Relaxed structures: V3W5

In V3W5, one W atom in 20 (next to 6 V and 2 W) was replaced by Ti or Nb. All runs used one cell of 32 atoms, in which the atoms and the lattice relaxed.

Ti substituting for W (next to 6 V and 2 W) in V3W5 (Im-3m), 1 in 20, relaxed in r2SCAN:
{"group": "R-3m", "cell": {"a": 8.763, "c": 21.428}, "sites": [["Ti", "3a", 0, 0, 0], ["V", "18h", 0.0007, 0.5004, 0.1252], ["V", "18h", 0.0036, 0.5018, 0.3755], ["W", "3b", 0, 0, 0.5], ["W", "6c", 0, 0, 0.1253], ["W", "6c", 0, 0, 0.2499], ["W", "6c", 0, 0, 0.3753], ["W", "9d", 0, 0.5, 0.5], ["W", "9e", 0, 0.5, 0], ["W", "18h", 0.0018, 0.5009, 0.7495]]}

Ti substituting for W (next to 6 V and 2 W) in V3W5 (Im-3m), 1 in 20, relaxed in PBEsol:
{"group": "R-3m", "cell": {"a": 8.715, "c": 21.309}, "sites": [["Ti", "3a", 0, 0, 0], ["V", "18h", 0.0007, 0.5003, 0.1252], ["V", "18h", 0.0029, 0.5015, 0.3755], ["W", "3b", 0, 0, 0.5], ["W", "6c", 0, 0, 0.1251], ["W", "6c", 0, 0, 0.2499], ["W", "6c", 0, 0, 0.3753], ["W", "9d", 0, 0.5, 0.5], ["W", "9e", 0, 0.5, 0], ["W", "18h", 0.0015, 0.5007, 0.7496]]}

Ti substituting for W (next to 6 V and 2 W) in V3W5 (Im-3m), 1 in 20, relaxed in r2SCAN+SOC:
{"group": "R-3m", "cell": {"a": 8.763, "c": 21.436}, "sites": [["Ti", "3a", 0, 0, 0], ["V", "18h", 0.0007, 0.5004, 0.1252], ["V", "18h", 0.0036, 0.5018, 0.3755], ["W", "3b", 0, 0, 0.5], ["W", "6c", 0, 0, 0.1253], ["W", "6c", 0, 0, 0.2498], ["W", "6c", 0, 0, 0.3753], ["W", "9d", 0, 0.5, 0.5], ["W", "9e", 0, 0.5, 0], ["W", "18h", 0.0017, 0.5008, 0.7496]]}

Ti substituting for W (next to 6 V and 2 W) in V3W5 (Im-3m), 1 in 20, relaxed in HSE06:
{"group": "R-3m", "cell": {"a": 8.746, "c": 21.331}, "sites": [["Ti", "3a", 0, 0, 0], ["V", "18h", 0.0007, 0.5004, 0.1252], ["V", "18h", 0.0041, 0.502, 0.3755], ["W", "3b", 0, 0, 0.5], ["W", "6c", 0, 0, 0.1254], ["W", "6c", 0, 0, 0.2499], ["W", "6c", 0, 0, 0.3753], ["W", "9d", 0, 0.5, 0.5], ["W", "9e", 0, 0.5, 0], ["W", "18h", 0.0023, 0.5012, 0.7493]]}

Nb substituting for W (next to 6 V and 2 W) in V3W5 (Im-3m), 1 in 20, relaxed in r2SCAN:
{"group": "R-3m", "cell": {"a": 8.766, "c": 21.482}, "sites": [["Nb", "3b", 0, 0, 0.5], ["V", "18h", 0.0005, 0.5002, 0.6251], ["V", "18h", 0.0028, 0.5014, 0.8754], ["W", "3a", 0, 0, 0], ["W", "6c", 0, 0, 0.1248], ["W", "6c", 0, 0, 0.25], ["W", "6c", 0, 0, 0.3743], ["W", "9d", 0, 0.5, 0.5], ["W", "9e", 0, 0.5, 0], ["W", "18h", 0.0005, 0.5002, 0.7497]]}

Nb substituting for W (next to 6 V and 2 W) in V3W5 (Im-3m), 1 in 20, relaxed in PBEsol:
{"group": "R-3m", "cell": {"a": 8.72, "c": 21.365}, "sites": [["Nb", "3b", 0, 0, 0.5], ["V", "18h", 0.0004, 0.5002, 0.6251], ["V", "18h", 0.0024, 0.5012, 0.8754], ["W", "3a", 0, 0, 0], ["W", "6c", 0, 0, 0.1248], ["W", "6c", 0, 0, 0.25], ["W", "6c", 0, 0, 0.3744], ["W", "9d", 0, 0.5, 0.5], ["W", "9e", 0, 0.5, 0], ["W", "18h", 0.0005, 0.5003, 0.7497]]}

Nb substituting for W (next to 6 V and 2 W) in V3W5 (Im-3m), 1 in 20, relaxed in r2SCAN+SOC:
{"group": "R-3m", "cell": {"a": 8.767, "c": 21.484}, "sites": [["Nb", "3b", 0, 0, 0.5], ["V", "18h", 0.0005, 0.5002, 0.6251], ["V", "18h", 0.0027, 0.5013, 0.8754], ["W", "3a", 0, 0, 0], ["W", "6c", 0, 0, 0.1248], ["W", "6c", 0, 0, 0.25], ["W", "6c", 0, 0, 0.3743], ["W", "9d", 0, 0.5, 0.5], ["W", "9e", 0, 0.5, 0], ["W", "18h", 0.0006, 0.5003, 0.7497]]}

Nb substituting for W (next to 6 V and 2 W) in V3W5 (Im-3m), 1 in 20, relaxed in HSE06:
{"group": "R-3m", "cell": {"a": 8.74, "c": 21.42}, "sites": [["Nb", "3b", 0, 0, 0.5], ["V", "18h", 0.0006, 0.5003, 0.6251], ["V", "18h", 0.003, 0.5015, 0.8754], ["W", "3a", 0, 0, 0], ["W", "6c", 0, 0, 0.1248], ["W", "6c", 0, 0, 0.25], ["W", "6c", 0, 0, 0.3743], ["W", "9d", 0, 0.5, 0.5], ["W", "9e", 0, 0.5, 0], ["W", "18h", 0.0003, 0.5001, 0.7498]]}
